Relaxed structures: W3Ta8Mo

Hydrostatic pressure was applied to W3Ta8Mo. The atoms and the lattice relaxed at each pressure.

W3Ta8Mo (Immm), relaxed in N12 (VASP):
{"group": "Immm", "cell": {"a": 4.58, "b": 6.472, "c": 13.672}, "sites": [["Mo", "2c", 0, 0, 0.5], ["Ta", "4g", 0, 0.2556, 0], ["Ta", "4i", 0, 0, 0.1657], ["Ta", "8l", 0, 0.2471, 0.3355], ["W", "2b", 0, 0.5, 0.5], ["W", "4j", 0, 0.5, 0.1692]]}

W3Ta8Mo (Immm), relaxed in r2SCAN+SOC (our DFT code):
{"group": "Immm", "cell": {"a": 4.598, "b": 6.515, "c": 13.749}, "sites": [["Mo", "2c", 0, 0, 0.5], ["Ta", "4g", 0, 0.2564, 0], ["Ta", "4i", 0, 0, 0.1656], ["Ta", "8l", 0, 0.2468, 0.3358], ["W", "2b", 0, 0.5, 0.5], ["W", "4j", 0, 0.5, 0.1696]]}

W3Ta8Mo (Immm), relaxed in HSE06 (our DFT code):
{"group": "Immm", "cell": {"a": 4.591, "b": 6.52, "c": 13.739}, "sites": [["Mo", "2c", 0, 0, 0.5], ["Ta", "4g", 0, 0.2575, 0], ["Ta", "4i", 0, 0, 0.1652], ["Ta", "8l", 0, 0.2463, 0.3361], ["W", "2b", 0, 0.5, 0.5], ["W", "4j", 0, 0.5, 0.1701]]}

W3Ta8Mo (Immm), at 4 GPa, relaxed in r2SCAN (our DFT code):
{"group": "Immm", "cell": {"a": 4.573, "b": 6.476, "c": 13.68}, "sites": [["Mo", "2c", 0, 0, 0.5], ["Ta", "4g", 0, 0.2559, 0], ["Ta", "4i", 0, 0, 0.1657], ["Ta", "8l", 0, 0.247, 0.3356], ["W", "2b", 0, 0.5, 0.5], ["W", "4j", 0, 0.5, 0.1692]]}

W3Ta8Mo (Immm), at 4 GPa, relaxed in PBEsol (our DFT code):
{"group": "Immm", "cell": {"a": 4.547, "b": 6.431, "c": 13.604}, "sites": [["Mo", "2c", 0, 0, 0.5], ["Ta", "4g", 0, 0.2552, 0], ["Ta", "4i", 0, 0, 0.1659], ["Ta", "8l", 0, 0.2473, 0.3355], ["W", "2b", 0, 0.5, 0.5], ["W", "4j", 0, 0.5, 0.1687]]}

W3Ta8Mo (Immm), at 4 GPa, relaxed in N12 (VASP):
{"group": "Immm", "cell": {"a": 4.557, "b": 6.435, "c": 13.602}, "sites": [["Mo", "2c", 0, 0, 0.5], ["Ta", "4g", 0, 0.2555, 0], ["Ta", "4i", 0, 0, 0.1657], ["Ta", "8l", 0, 0.2472, 0.3355], ["W", "2b", 0, 0.5, 0.5], ["W", "4j", 0, 0.5, 0.1691]]}

W3Ta8Mo (Immm), at 4 GPa, relaxed in r2SCAN+SOC (our DFT code):
{"group": "Immm", "cell": {"a": 4.574, "b": 6.479, "c": 13.673}, "sites": [["Mo", "2c", 0, 0, 0.5], ["Ta", "4g", 0, 0.2562, 0], ["Ta", "4i", 0, 0, 0.1656], ["Ta", "8l", 0, 0.2469, 0.3357], ["W", "2b", 0, 0.5, 0.5], ["W", "4j", 0, 0.5, 0.1695]]}

W3Ta8Mo (Immm), at 8 GPa, relaxed in r2SCAN (our DFT code):
{"group": "Immm", "cell": {"a": 4.55, "b": 6.442, "c": 13.611}, "sites": [["Mo", "2c", 0, 0, 0.5], ["Ta", "4g", 0, 0.2557, 0], ["Ta", "4i", 0, 0, 0.1657], ["Ta", "8l", 0, 0.2471, 0.3356], ["W", "2b", 0, 0.5, 0.5], ["W", "4j", 0, 0.5, 0.1692]]}

W3Ta8Mo (Immm), at 8 GPa, relaxed in PBEsol (our DFT code):
{"group": "Immm", "cell": {"a": 4.522, "b": 6.399, "c": 13.539}, "sites": [["Mo", "2c", 0, 0, 0.5], ["Ta", "4g", 0, 0.2551, 0], ["Ta", "4i", 0, 0, 0.166], ["Ta", "8l", 0, 0.2474, 0.3354], ["W", "2b", 0, 0.5, 0.5], ["W", "4j", 0, 0.5, 0.1686]]}

W3Ta8Mo (Immm), at 8 GPa, relaxed in N12 (VASP):
{"group": "Immm", "cell": {"a": 4.534, "b": 6.402, "c": 13.536}, "sites": [["Mo", "2c", 0, 0, 0.5], ["Ta", "4g", 0, 0.2553, 0], ["Ta", "4i", 0, 0, 0.1658], ["Ta", "8l", 0, 0.2473, 0.3355], ["W", "2b", 0, 0.5, 0.5], ["W", "4j", 0, 0.5, 0.169]]}

W3Ta8Mo (Immm), at 8 GPa, relaxed in r2SCAN+SOC (our DFT code):
{"group": "Immm", "cell": {"a": 4.55, "b": 6.444, "c": 13.603}, "sites": [["Mo", "2c", 0, 0, 0.5], ["Ta", "4g", 0, 0.256, 0], ["Ta", "4i", 0, 0, 0.1657], ["Ta", "8l", 0, 0.247, 0.3357], ["W", "2b", 0, 0.5, 0.5], ["W", "4j", 0, 0.5, 0.1694]]}

W3Ta8Mo (Immm), at 16 GPa, relaxed in r2SCAN (our DFT code):
{"group": "Immm", "cell": {"a": 4.505, "b": 6.379, "c": 13.49}, "sites": [["Mo", "2c", 0, 0, 0.5], ["Ta", "4g", 0, 0.2554, 0], ["Ta", "4i", 0, 0, 0.1659], ["Ta", "8l", 0, 0.2472, 0.3355], ["W", "2b", 0, 0.5, 0.5], ["W", "4j", 0, 0.5, 0.169]]}

W3Ta8Mo (Immm), at 16 GPa, relaxed in PBEsol (our DFT code):
{"group": "Immm", "cell": {"a": 4.476, "b": 6.341, "c": 13.42}, "sites": [["Mo", "2c", 0, 0, 0.5], ["Ta", "4g", 0, 0.2548, 0], ["Ta", "4i", 0, 0, 0.1661], ["Ta", "8l", 0, 0.2475, 0.3354], ["W", "2b", 0, 0.5, 0.5], ["W", "4j", 0, 0.5, 0.1685]]}

W3Ta8Mo (Immm), at 16 GPa, relaxed in N12 (VASP):
{"group": "Immm", "cell": {"a": 4.49, "b": 6.344, "c": 13.416}, "sites": [["Mo", "2c", 0, 0, 0.5], ["Ta", "4g", 0, 0.2551, 0], ["Ta", "4i", 0, 0, 0.1659], ["Ta", "8l", 0, 0.2474, 0.3354], ["W", "2b", 0, 0.5, 0.5], ["W", "4j", 0, 0.5, 0.1688]]}

W3Ta8Mo (Immm), at 16 GPa, relaxed in r2SCAN+SOC (our DFT code):
{"group": "Immm", "cell": {"a": 4.507, "b": 6.38, "c": 13.479}, "sites": [["Mo", "2c", 0, 0, 0.5], ["Ta", "4g", 0, 0.2556, 0], ["Ta", "4i", 0, 0, 0.1658], ["Ta", "8l", 0, 0.2471, 0.3356], ["W", "2b", 0, 0.5, 0.5], ["W", "4j", 0, 0.5, 0.1692]]}

W3Ta8Mo (Immm), at 16 GPa, relaxed in HSE06 (our DFT code):
{"group": "Immm", "cell": {"a": 4.502, "b": 6.391, "c": 13.471}, "sites": [["Mo", "2c", 0, 0, 0.5], ["Ta", "4g", 0, 0.2567, 0], ["Ta", "4i", 0, 0, 0.1655], ["Ta", "8l", 0, 0.2466, 0.3359], ["W", "2b", 0, 0.5, 0.5], ["W", "4j", 0, 0.5, 0.1697]]}
